Rh4NiPtAl6 (C2/m)

Rh4NiPtAl6 was built from Rh2CuAl3 (Cmmm) by replacing 50% of the Cu by Ni in an ordered pattern, then replacing Cu by Pt.

Method
The geometry is from r2SCAN (500 eV cutoff) under symmetry constraints. Values from the hybrid HSE06, PBEsol and the machine-learned potential MACE-MPA-0 follow a separate relaxation.

Computing times, on virtual CPUs of a shared AMD EPYC server
Method | k-points | One run
r2SCAN | 7×7×5 | 70 s on 1 CPU
PBEsol | 7×7×5 | 61 s on 1 CPU
r2SCAN (second run) | 7×7×5 | 44 s on 1 CPU
HSE06 | 7×7×5 | 59 s on 6 CPUs
MACE-MPA-0 | n/a | under 1 s on 1 CPU
One run is the wall time to compute the 12-atom cell from scratch, at fixed geometry with those k-points, plus any analysis of its bands, orbitals and charges, which differs between methods.

The properties listed below are for a state with no moment on Ni. HSE06 tends to make a metal's bands too wide and its moments too large, so a GGA is often nearer to measurement. The density of states is a broadened average over interpolated bands, and can be 20% or more from the value at the Fermi level itself.

Structure
The crystal is monoclinic, C2/m (No. 12), with a = 8.546 Å, b = 5.833 Å, c = 6.919 Å, β = 112.9°. Its sites are Al 4e (1/4, 1/4, 0), 8j (0.080, 0.246, 0.334); Ni 2a (0, 0, 0); Pt 2b (0, 1/2, 0); Rh 4i (0.171, 0, 0.668), 4i (0.327, 0, 0.332).

Properties
Property | r2SCAN | HSE06 | PBEsol | MACE-MPA-0
Formation energy (eV/atom) | −1.036 | −1.188 | −0.978 | −0.995
Volume per atom (Å³) | 13.24 | 13.16 | 13.17 | 13.50
Bulk modulus (GPa) | 204 | 205 | 202 | 192
Density of states within 0.4 eV of E_F (states/eV per atom) | 0.32 | 0.22 | 0.33 | n/a
Shear modulus (GPa) | 93 | 97 | 89 | 74
Debye temperature from elasticity (K) | 461 | 469 | 452 | 413
Highest phonon at Γ (cm⁻¹) | n/a | n/a | 357 | 328

It has no band gap in r2SCAN. It has none in HSE06 either.

Stability
At 0 K, PBEsol finds no imaginary vibration at the zone centre.